AgPSnS4 (Imma)

AgPSnS4 was derived from AgBiSnS4 (Imma) by replacing Bi by P.

Structure relaxed by r2SCAN in a DFT program. Also run on that structure: the hybrid HSE06 and the hybrid HISS+SOC. Relaxed separately: PBEsol.

Computing times, on virtual CPUs of a shared AMD EPYC server
Method | k-points | One run
r2SCAN | 5×5×5 | 72 s on 1 CPU
PBEsol | 5×5×5 | 43 s on 1 CPU
HSE06 | 3×3×3 | 51 s on 2 CPUs
HISS+SOC | 3×3×3 | 2.1 min on 6 CPUs
One run is the wall time to compute the 14-atom cell from scratch, at fixed geometry with those k-points, plus any analysis of its bands, orbitals and charges, which differs between methods.

A machine-learned potential finds that this structure, once disturbed, distorts and gains at least 37 meV per atom. The formation energy's elemental references include orthorhombic P and the S8 molecule. HISS is a doubly range-separated hybrid on PBE, with exact exchange only at middle range.

data_AgPSnS4
_symmetry_space_group_name_H-M 'Imma'
_symmetry_Int_Tables_number 74
_cell_length_a 7.421
_cell_length_b 7.637
_cell_length_c 10.485
_cell_angle_alpha 90
_cell_angle_beta 90
_cell_angle_gamma 90
loop_
_atom_site_label
_atom_site_fract_x
_atom_site_fract_y
_atom_site_fract_z
S1 0.2354 0.25 0.5089
S2 0 0.028 0.7424
Ag1 0 0.25 0.14
Sn1 0 0 0.5
P1 0.25 0.25 0.75

Ag has 4 S at 2.46 to 2.51 Å; Sn has 6 S at 2.55 to 2.59 Å; P has 6 S at 2.51 to 2.53 Å.

Property | Method and value
Band gap (eV) | r2SCAN gives 0.26, HSE06 gives 0.64, PBEsol gives 0.00, HISS+SOC gives 0.85
Formation energy (eV/atom) | r2SCAN gives −0.194, PBEsol gives −0.201
Volume per atom (Å³) | r2SCAN gives 21.22, PBEsol gives 20.55
Bulk modulus (GPa) | PBEsol gives 71
Shear modulus (GPa) | PBEsol gives 20
Debye temperature from elasticity (K) | PBEsol gives 262
Highest TO phonon at Γ (cm⁻¹) | PBEsol gives 364

At 0 K, PBEsol finds it unstable, with imaginary vibration at the zone centre (down to 157i cm⁻¹).